Relaxed structures: MgPtPdAl

Films of MgPtPdAl with (110) faces were cut to different thicknesses. Each has the bulk's composition, and bare surfaces. The in-plane lattice was held at the bulk's, and all atoms relaxed.

MgPtPdAl (F-43m), relaxed in PBEsol:
{"group": "F-43m", "cell": {"a": 6.167}, "sites": [["Al", "4b", 0, 0, 0.5], ["Mg", "4a", 0, 0, 0], ["Pd", "4c", 0.25, 0.25, 0.25], ["Pt", "4d", 0.25, 0.25, 0.75]]}

The (110) surface of MgPtPdAl (F-43m), 4.4 Å film, relaxed in r2SCAN:
8
Lattice="6.1847 0 0 0 4.3733 0 0 0 15.1812" pbc="T T F"
Mg 3.035 2.187 6.213
Pd 4.777 0 6.568
Al 0.048 2.187 6.637
Pt 1.417 0 6.696
Al 3.14 0 8.544
Pt 4.51 2.187 8.486
Pd 1.684 2.187 8.613
Mg 6.128 0 8.968

The (110) surface of MgPtPdAl (F-43m), 4.4 Å film, relaxed in PBEsol:
8
Lattice="6.1674 0 0 0 4.361 0 0 0 15.1812" pbc="T T F"
Mg 3.036 2.18 6.189
Pd 4.768 0 6.594
Al 0.04 2.18 6.622
Pt 1.408 0 6.697
Pt 4.492 2.18 8.484
Al 3.123 0 8.559
Pd 1.684 2.18 8.588
Mg 6.12 0 8.992

The (110) surface of MgPtPdAl (F-43m), 8.7 Å film, relaxed in r2SCAN:
16
Lattice="6.1847 0 0 0 4.3733 0 0 0 19.5436" pbc="T T F"
Mg 3.07 2.187 6.253
Al 0.044 2.187 6.523
Pt 1.471 0 6.646
Pd 4.721 0 6.619
Al 3.085 0 8.622
Mg 6.182 0 8.743
Pd 1.551 2.187 8.719
Pt 4.615 2.187 8.653
Pd 4.644 0 10.825
Mg 3.089 2.187 10.801
Pt 1.523 0 10.891
Al 6.177 2.187 10.922
Pd 1.628 2.187 12.925
Pt 4.564 2.187 12.897
Al 3.136 0 13.021
Mg 6.163 0 13.291

The (110) surface of MgPtPdAl (F-43m), 8.7 Å film, relaxed in PBEsol:
16
Lattice="6.1674 0 0 0 4.361 0 0 0 19.5436" pbc="T T F"
Mg 3.065 2.18 6.237
Al 0.039 2.18 6.528
Pd 4.705 0 6.636
Pt 1.468 0 6.654
Al 3.075 0 8.634
Pd 1.551 2.18 8.71
Pt 4.601 2.18 8.655
Mg 6.165 0 8.75
Pd 4.635 0 10.834
Mg 3.082 2.18 10.793
Pt 1.517 0 10.889
Al 6.159 2.18 10.91
Pd 1.621 2.18 12.908
Pt 4.552 2.18 12.889
Al 3.122 0 13.016
Mg 6.149 0 13.306

The (110) surface of MgPtPdAl (F-43m), 13.1 Å film, relaxed in r2SCAN:
24
Lattice="6.1847 0 0 0 4.3733 0 0 0 23.906" pbc="T T F"
Mg 3.076 2.187 6.244
Pt 1.479 0 6.638
Pd 4.712 0 6.607
Al 0.035 2.187 6.563
Al 3.093 0 8.605
Mg 6.175 0 8.734
Pd 1.582 2.187 8.728
Pt 4.609 2.187 8.691
Pt 1.558 0 10.86
Pd 4.613 0 10.858
Mg 3.094 2.187 10.888
Al 6.175 2.187 10.851
Mg 0.002 0 13.018
Pd 1.521 2.187 13.048
Pt 4.65 2.187 13.046
Al 3.083 0 13.055
Pt 1.516 0 15.215
Pd 4.674 0 15.178
Mg 3.083 2.187 15.172
Al 0 2.187 15.301
Al 3.128 0 17.343
Pd 1.619 2.187 17.299
Pt 4.571 2.187 17.268
Mg 6.168 0 17.663

The (110) surface of MgPtPdAl (F-43m), 13.1 Å film, relaxed in PBEsol:
24
Lattice="6.1674 0 0 0 4.361 0 0 0 23.906" pbc="T T F"
Mg 3.069 2.18 6.237
Pd 4.698 0 6.629
Al 0.032 2.18 6.574
Pt 1.474 0 6.652
Al 3.083 0 8.622
Mg 6.159 0 8.748
Pd 1.581 2.18 8.73
Pt 4.592 2.18 8.697
Pt 1.556 0 10.864
Pd 4.6 0 10.864
Mg 3.086 2.18 10.89
Al 6.158 2.18 10.85
Mg 0.002 0 13.016
Pd 1.516 2.18 13.042
Pt 4.64 2.18 13.042
Al 3.075 0 13.056
Pt 1.508 0 15.209
Pd 4.664 0 15.176
Mg 3.075 2.18 15.158
Al -0.001 2.18 15.284
Al 3.116 0 17.332
Pd 1.614 2.18 17.277
Pt 4.558 2.18 17.254
Mg 6.152 0 17.669

The (110) surface of MgPtPdAl (F-43m), 17.4 Å film, relaxed in r2SCAN:
32
Lattice="6.1847 0 0 0 4.3733 0 0 0 28.2685" pbc="T T F"
Mg 3.077 2.187 6.233
Al 0.042 2.187 6.545
Pt 1.481 0 6.631
Pd 4.72 0 6.591
Al 3.093 0 8.599
Mg 6.179 0 8.725
Pd 1.581 2.187 8.715
Pt 4.61 2.187 8.658
Pd 4.616 0 10.827
Pt 1.558 0 10.852
Mg 3.104 2.187 10.867
Al 6.17 2.187 10.851
Al 3.088 0 13.047
Mg 6.173 0 13.027
Pd 1.539 2.187 13.017
Pt 4.634 2.187 13.057
Pt 1.541 0 15.212
Mg 3.08 2.187 15.241
Al 6.18 2.187 15.222
Pd 4.631 0 15.252
Mg 0.012 0 17.401
Al 3.077 0 17.418
Pd 1.524 2.187 17.441
Pt 4.651 2.187 17.416
Mg 3.086 2.187 19.543
Pt 1.517 0 19.61
Pd 4.674 0 19.553
Al 0.001 2.187 19.669
Pt 4.573 2.187 21.637
Al 3.134 0 21.724
Pd 1.627 2.187 21.677
Mg 6.169 0 22.035

The (110) surface of MgPtPdAl (F-43m), 17.4 Å film, relaxed in PBEsol:
32
Lattice="6.1674 0 0 0 4.361 0 0 0 28.2685" pbc="T T F"
Mg 3.07 2.18 6.232
Pd 4.704 0 6.62
Al 0.037 2.18 6.562
Pt 1.476 0 6.651
Al 3.083 0 8.621
Mg 6.163 0 8.745
Pd 1.58 2.18 8.723
Pt 4.593 2.18 8.672
Pd 4.603 0 10.841
Pt 1.555 0 10.863
Mg 3.095 2.18 10.875
Al 6.153 2.18 10.857
Mg 6.157 0 13.032
Pd 1.535 2.18 13.022
Al 3.08 0 13.051
Pt 4.622 2.18 13.058
Pt 1.538 0 15.211
Pd 4.619 0 15.247
Mg 3.073 2.18 15.237
Al 6.163 2.18 15.218
Mg 0.011 0 17.393
Al 3.069 0 17.412
Pd 1.52 2.18 17.427
Pt 4.639 2.18 17.406
Pd 4.664 0 19.546
Mg 3.079 2.18 19.524
Pt 1.509 0 19.596
Al 6.167 2.18 19.648
Pd 1.621 2.18 21.649
Pt 4.56 2.18 21.618
Al 3.121 0 21.706
Mg 6.154 0 22.036
